Relaxed structures: In3NPAs

Films of In3NPAs with (11-20) faces were cut to different thicknesses. Each has the bulk's composition, and bare surfaces. Indices refer to the conventional cell of the ordered crystal (P3m1). The in-plane lattice was held at the bulk's, and all atoms relaxed.

In3NPAs (P3m1), relaxed in r2SCAN (VASP):
{"group": "P3m1", "cell": {"a": 4.004, "c": 9.941}, "sites": [["As", "1c", "2/3", "1/3", 0.1], ["In", "1a", 0, 0, 0.6386], ["In", "1b", "1/3", "2/3", 0.99], ["In", "1c", "2/3", "1/3", 0.3654], ["N", "1a", 0, 0, 0.42], ["P", "1b", "1/3", "2/3", 0.7359]]}

The (11-20) surface of In3NPAs (P3m1), 4.0 Å film, relaxed in r2SCAN (VASP):
12
Lattice="9.9414 0 0 0 6.9354 0 0 0 14.9865" pbc="T T F"
As 8.964 1.165 6.023
P 2.425 3.827 6.095
In 0.149 3.301 7.058
In 6.645 0.83 7.2
N 5.604 5.97 7.155
In 3.553 5.713 7.326
In 3.553 2.245 7.66
N 5.604 2.502 7.832
In 6.645 4.298 7.787
In 0.149 6.769 7.928
P 2.425 0.36 8.891
As 8.964 4.632 8.964

The (11-20) surface of In3NPAs (P3m1), 6.0 Å film, relaxed in r2SCAN (VASP):
18
Lattice="9.9414 0 0 0 6.9354 0 0 0 16.9731" pbc="T T F"
As 8.939 1.052 6.033
P 2.734 3.407 6.145
In 0.249 3.261 6.626
In 3.607 5.667 6.759
N 5.659 5.987 6.836
In 6.465 1.001 6.935
P 2.384 0.19 8.487
In 9.754 0.247 8.487
N 5.704 2.448 8.487
In 3.492 2.499 8.487
In 6.329 4.67 8.487
As 8.989 4.677 8.487
In 6.465 1.001 10.038
N 5.659 5.987 10.137
In 3.607 5.667 10.214
In 0.249 3.261 10.347
P 2.734 3.407 10.829
As 8.939 1.052 10.94

The (11-20) surface of In3NPAs (P3m1), 6.0 Å film, relaxed in PBEsol (Quantum ESPRESSO):
18
Lattice="9.9472 0 0 0 6.8803 0 0 0 16.9731" pbc="T T F"
As 8.941 1.037 6.035
P 2.741 3.364 6.148
In 0.261 3.232 6.65
In 3.61 5.618 6.781
N 5.657 5.938 6.839
In 6.471 0.993 6.95
P 2.375 0.196 8.487
In 9.755 0.273 8.487
N 5.707 2.436 8.487
In 3.502 2.487 8.487
In 6.324 4.634 8.487
As 8.987 4.652 8.487
In 6.471 0.993 10.023
N 5.657 5.938 10.135
In 3.61 5.618 10.192
In 0.261 3.232 10.323
P 2.741 3.364 10.825
As 8.941 1.037 10.938

The (11-20) surface of In3NPAs (P3m1), 7.9 Å film, relaxed in r2SCAN (VASP):
24
Lattice="9.9414 0 0 0 6.9354 0 0 0 18.9596" pbc="T T F"
As 8.925 1.045 5.945
P 2.718 3.432 6.056
In 0.249 3.211 6.661
In 3.623 5.625 6.847
N 5.661 5.997 7.03
In 6.561 0.977 7.133
In 9.894 0.125 8.247
In 3.516 2.453 8.317
P 2.484 0.148 8.528
N 5.702 2.41 8.54
In 6.316 4.619 8.518
As 8.969 4.636 8.466
In 6.316 1.152 10.441
P 2.484 3.615 10.431
N 5.702 5.878 10.42
As 8.969 1.168 10.493
In 3.516 5.921 10.643
In 9.894 3.593 10.712
In 6.561 4.444 11.827
N 5.661 2.529 11.929
In 3.623 2.157 12.113
In 0.249 6.679 12.298
P 2.718 6.9 12.903
As 8.925 4.513 13.015

The (11-20) surface of In3NPAs (P3m1), 7.9 Å film, relaxed in PBEsol (Quantum ESPRESSO):
24
Lattice="9.9472 0 0 0 6.8803 0 0 0 18.9596" pbc="T T F"
As 8.928 1.032 5.95
P 2.72 3.395 6.062
In 0.261 3.181 6.694
In 3.625 5.573 6.881
N 5.659 5.948 7.048
In 6.575 0.966 7.158
In 9.905 0.139 8.251
In 3.526 2.434 8.318
P 2.48 0.148 8.547
N 5.703 2.395 8.544
In 6.31 4.584 8.534
As 8.964 4.606 8.476
In 6.31 1.144 10.426
P 2.48 3.588 10.413
N 5.703 5.835 10.416
As 8.964 1.166 10.484
In 3.526 5.875 10.642
In 9.905 3.579 10.708
In 6.575 4.406 11.802
N 5.659 2.508 11.912
In 3.625 2.133 12.078
In 0.261 6.621 12.266
P 2.72 6.835 12.897
As 8.928 4.472 13.009
